Relaxed structures: MgAgZn2

In MgAgZn2, one Zn atom in 16 was replaced by Al, Ga or Au. All runs used one cell of 32 atoms, in which the atoms and the lattice relaxed.

MgAgZn2 (I4/mmm), relaxed in PBEsol:
{"group": "I4/mmm", "cell": {"a": 4.017, "c": 7.807}, "sites": [["Ag", "2b", 0, 0, 0.5], ["Mg", "2a", 0, 0, 0], ["Zn", "4d", 0, 0.5, 0.25]]}

MgAgZn2 (I4/mmm), relaxed in HSE06:
{"group": "I4/mmm", "cell": {"a": 4.065, "c": 8.057}, "sites": [["Ag", "2b", 0, 0, 0.5], ["Mg", "2a", 0, 0, 0], ["Zn", "4d", 0, 0.5, 0.25]]}

MgAgZn2 (I4/mmm), relaxed in HSE12:
{"group": "I4/mmm", "cell": {"a": 4.071, "c": 8.023}, "sites": [["Ag", "2b", 0, 0, 0.5], ["Mg", "2a", 0, 0, 0], ["Zn", "4d", 0, 0.5, 0.25]]}

Al substituting for Zn in MgAgZn2 (I4/mmm), 1 in 16, relaxed in r2SCAN (doubtful: the k-mesh, or the interpolation on it, may be too coarse):
{"group": "I-4m2", "cell": {"a": 8.099, "c": 15.705}, "sites": [["Ag", "8i", 0, 0.2517, 0.1257], ["Ag", "8i", 0, 0.2533, 0.6248], ["Al", "2d", 0, 0.5, 0.75], ["Mg", "8i", 0, 0.2451, 0.8778], ["Mg", "8i", 0, 0.2478, 0.3739], ["Zn", "2a", 0, 0, 0], ["Zn", "2b", 0, 0, 0.5], ["Zn", "2c", 0, 0.5, 0.25], ["Zn", "4e", 0, 0, 0.2495], ["Zn", "4f", 0, 0.5, 0.0016], ["Zn", "8g", 0.2484, 0.2484, 0.5], ["Zn", "8h", 0.2482, 0.2518, 0.75]]}

Al substituting for Zn in MgAgZn2 (I4/mmm), 1 in 16, relaxed in PBEsol (doubtful: the k-mesh, or the interpolation on it, may be too coarse):
{"group": "I-4m2", "cell": {"a": 8.05, "c": 15.634}, "sites": [["Ag", "8i", 0, 0.2516, 0.1254], ["Ag", "8i", 0, 0.2529, 0.6251], ["Al", "2d", 0, 0.5, 0.75], ["Mg", "8i", 0, 0.245, 0.8778], ["Mg", "8i", 0, 0.2482, 0.3742], ["Zn", "2a", 0, 0, 0], ["Zn", "2b", 0, 0, 0.5], ["Zn", "2c", 0, 0.5, 0.25], ["Zn", "4e", 0, 0, 0.2496], ["Zn", "4f", 0, 0.5, 0.0013], ["Zn", "8g", 0.2482, 0.2482, 0.5], ["Zn", "8h", 0.2491, 0.2509, 0.75]]}

Al substituting for Zn in MgAgZn2 (I4/mmm), 1 in 16, relaxed in HSE06 (doubtful: the k-mesh, or the interpolation on it, may be too coarse):
{"group": "I-4m2", "cell": {"a": 8.186, "c": 15.947}, "sites": [["Ag", "8i", 0, 0.2509, 0.1259], ["Ag", "8i", 0, 0.253, 0.6248], ["Al", "2d", 0, 0.5, 0.75], ["Mg", "8i", 0, 0.2461, 0.8773], ["Mg", "8i", 0, 0.248, 0.374], ["Zn", "2a", 0, 0, 0], ["Zn", "2b", 0, 0, 0.5], ["Zn", "2c", 0, 0.5, 0.25], ["Zn", "4e", 0, 0, 0.2496], ["Zn", "4f", 0, 0.5, 0.0017], ["Zn", "8g", 0.2488, 0.2488, 0.5], ["Zn", "8h", 0.2482, 0.2518, 0.75]]}

Ga substituting for Zn in MgAgZn2 (I4/mmm), 1 in 16, relaxed in r2SCAN (doubtful: the k-mesh, or the interpolation on it, may be too coarse):
{"group": "I-4m2", "cell": {"a": 8.099, "c": 15.711}, "sites": [["Ag", "8i", 0, 0.2486, 0.6236], ["Ag", "8i", 0, 0.2494, 0.1257], ["Ga", "2d", 0, 0.5, 0.75], ["Mg", "8i", 0, 0.2487, 0.8757], ["Mg", "8i", 0, 0.25, 0.375], ["Zn", "2a", 0, 0, 0], ["Zn", "2b", 0, 0, 0.5], ["Zn", "2c", 0, 0.5, 0.25], ["Zn", "4e", 0, 0, 0.2505], ["Zn", "4f", 0, 0.5, 0.0008], ["Zn", "8g", 0.2492, 0.2492, 0], ["Zn", "8h", 0.249, 0.251, 0.25]]}

Ga substituting for Zn in MgAgZn2 (I4/mmm), 1 in 16, relaxed in PBEsol (doubtful: the k-mesh, or the interpolation on it, may be too coarse):
{"group": "I-4m2", "cell": {"a": 8.053, "c": 15.621}, "sites": [["Ag", "8i", 0, 0.2487, 0.6239], ["Ag", "8i", 0, 0.2496, 0.1254], ["Ga", "2d", 0, 0.5, 0.75], ["Mg", "8i", 0, 0.2483, 0.8758], ["Mg", "8i", 0, 0.2501, 0.3751], ["Zn", "2a", 0, 0, 0], ["Zn", "2b", 0, 0, 0.5], ["Zn", "2c", 0, 0.5, 0.25], ["Zn", "4e", 0, 0, 0.2505], ["Zn", "4f", 0, 0.5, 0.0005], ["Zn", "8g", 0.2495, 0.2495, 0], ["Zn", "8h", 0.2485, 0.2515, 0.25]]}

Ga substituting for Zn in MgAgZn2 (I4/mmm), 1 in 16, relaxed in HSE06 (doubtful: the k-mesh, or the interpolation on it, may be too coarse):
{"group": "I-4m2", "cell": {"a": 8.186, "c": 15.959}, "sites": [["Ag", "8i", 0, 0.2488, 0.6235], ["Ag", "8i", 0, 0.2492, 0.1259], ["Ga", "2d", 0, 0.5, 0.75], ["Mg", "8i", 0, 0.2489, 0.8756], ["Mg", "8i", 0, 0.2498, 0.3748], ["Zn", "2a", 0, 0, 0], ["Zn", "2b", 0, 0, 0.5], ["Zn", "2c", 0, 0.5, 0.25], ["Zn", "4e", 0, 0, 0.2505], ["Zn", "4f", 0, 0.5, 0.001], ["Zn", "8g", 0.249, 0.249, 0], ["Zn", "8h", 0.2495, 0.2505, 0.25]]}

Au substituting for Zn in MgAgZn2 (I4/mmm), 1 in 16, relaxed in r2SCAN (doubtful: the k-mesh, or the interpolation on it, may be too coarse):
{"group": "I-4m2", "cell": {"a": 7.994, "c": 16.117}, "sites": [["Ag", "8i", 0, 0.2415, 0.6204], ["Ag", "8i", 0, 0.2472, 0.1259], ["Au", "2d", 0, 0.5, 0.75], ["Mg", "8i", 0, 0.2541, 0.3756], ["Mg", "8i", 0, 0.2555, 0.8732], ["Zn", "2a", 0, 0, 0], ["Zn", "2b", 0, 0, 0.5], ["Zn", "2c", 0, 0.5, 0.25], ["Zn", "4e", 0, 0, 0.251], ["Zn", "4f", 0, 0.5, 0.5001], ["Zn", "8g", 0.2462, 0.2462, 0], ["Zn", "8h", 0.2492, 0.2508, 0.75]]}

Au substituting for Zn in MgAgZn2 (I4/mmm), 1 in 16, relaxed in PBEsol (doubtful: the k-mesh, or the interpolation on it, may be too coarse):
{"group": "I-4m2", "cell": {"a": 7.962, "c": 15.968}, "sites": [["Ag", "8i", 0, 0.2421, 0.6205], ["Ag", "8i", 0, 0.2476, 0.126], ["Au", "2d", 0, 0.5, 0.75], ["Mg", "8i", 0, 0.2537, 0.3755], ["Mg", "8i", 0, 0.2551, 0.8735], ["Zn", "2a", 0, 0, 0], ["Zn", "2b", 0, 0, 0.5], ["Zn", "2c", 0, 0.5, 0.25], ["Zn", "4e", 0, 0, 0.2509], ["Zn", "4f", 0, 0.5, 0], ["Zn", "8g", 0.2464, 0.2464, 0], ["Zn", "8h", 0.2488, 0.2512, 0.75]]}

Au substituting for Zn in MgAgZn2 (I4/mmm), 1 in 16, relaxed in HSE06 (doubtful: the k-mesh, or the interpolation on it, may be too coarse):
{"group": "I-4m2", "cell": {"a": 8.072, "c": 16.366}, "sites": [["Ag", "8i", 0, 0.242, 0.6207], ["Ag", "8i", 0, 0.2474, 0.126], ["Au", "2d", 0, 0.5, 0.75], ["Mg", "8i", 0, 0.2538, 0.3752], ["Mg", "8i", 0, 0.2566, 0.873], ["Zn", "2a", 0, 0, 0], ["Zn", "2b", 0, 0, 0.5], ["Zn", "2c", 0, 0.5, 0.25], ["Zn", "4e", 0, 0, 0.2506], ["Zn", "4f", 0, 0.5, 0.0001], ["Zn", "8g", 0.2465, 0.2465, 0], ["Zn", "8h", 0.248, 0.252, 0.75]]}

Au substituting for Zn in MgAgZn2 (I4/mmm), 1 in 16, relaxed in HSE12 (doubtful: the k-mesh, or the interpolation on it, may be too coarse):
{"group": "I-4m2", "cell": {"a": 8.068, "c": 16.368}, "sites": [["Ag", "8i", 0, 0.2421, 0.6208], ["Ag", "8i", 0, 0.2475, 0.126], ["Au", "2d", 0, 0.5, 0.75], ["Mg", "8i", 0, 0.2537, 0.3752], ["Mg", "8i", 0, 0.2565, 0.873], ["Zn", "2a", 0, 0, 0], ["Zn", "2b", 0, 0, 0.5], ["Zn", "2c", 0, 0.5, 0.25], ["Zn", "4e", 0, 0, 0.2505], ["Zn", "4f", 0, 0.5, 0.0001], ["Zn", "8g", 0.2466, 0.2466, 0], ["Zn", "8h", 0.2479, 0.2521, 0.75]]}
